Computed properties of Ag3ScIn2Te6 (C2)

Ag3ScIn2Te6 was modelled from AgGaTe2 (P-4m2) by replacing 66.7% of the Ga by In in an ordered pattern, then replacing Ga by Sc.

Method
Our DFT code relaxed the cell in r2SCAN, with our DFT code's soft PAW datasets, plane waves to 500 eV, Gaussian smearing of 0.02 eV. A copy was also relaxed with the hybrid HSE06 (our DFT code) and PBEsol (our DFT code).

Computing times, on virtual CPUs of a shared AMD EPYC server
Method | k-points | One run
r2SCAN (our DFT code) | 4×4×3 | 2.7 min on 1 CPU
r2SCAN (VASP) | 4×4×3 | not given
PBEsol (our DFT code) | 4×4×3 | 85 s on 1 CPU
r2SCAN+D3(BJ) (our DFT code) | 4×4×3 | 70 s on 1 CPU
r2SCAN-L (VASP) | 4×4×3 | not given
HSE06 (our DFT code) | 3×3×2 | 91 s on 2 CPUs
r2SCAN0 (our DFT code) | 3×3×2 | 2.2 min on 2 CPUs
One run is the wall time to compute the 12-atom cell from scratch, at fixed geometry with those k-points, plus any analysis of its bands, orbitals and charges, which differs between methods. Semilocal runs correct the energies, forces and stresses of HSE06 (our DFT code) and r2SCAN0 (our DFT code) for a coarse k-mesh, and a single run's time leaves them out.

Spin-orbit coupling is left out of the properties listed below, though the crystal holds Te. The HSE06 k-mesh is coarse, which can put its gap about 0.05 eV off.

Structure
Monoclinic, C2 (No. 5), with a = 14.558 Å, b = 6.447 Å, c = 9.187 Å, β = 108.8°
In 4c (0.3319, 0.000, 0.163)
Sc 2b (0, 0.999, 1/2)
Ag 2a (0, 0.004, 0), 4c (0.1661, 0.499, 0.336)
Te 4c (0.1638, 0.750, 0.087), 4c (0.3324, 0.251, 0.416), 4c (0.0002, 0.250, 0.250)

Sc has 4 Te at 2.81 Å; In has 4 Te at 2.82 to 2.83 Å; Ag has 4 Te at 2.79 Å.

Properties
Property | r2SCAN | HSE06 | PBEsol
Band gap (eV) | 0.83 | 1.30 | 0.50
Formation energy (eV/atom) | −0.506 | −0.547 | −0.333
Volume per atom (Å³) | 34.01 | 34.17 | 32.85
Bulk modulus (GPa) | n/a | n/a | 45
Harmonic-mean electron mass (m_e) | 0.285 | 0.270 | 0.186
Harmonic-mean hole mass (m_e) | 0.45 | 0.44 | 0.33

In r2SCAN the gap is direct. r2SCAN0 typically makes a semiconductor's gap 0.7 eV too wide. The hybrid r2SCAN0 in our DFT code disagrees on the band gap, giving 2.19 eV.

Stability
At 0 K, r2SCAN finds no imaginary vibration at the zone centre.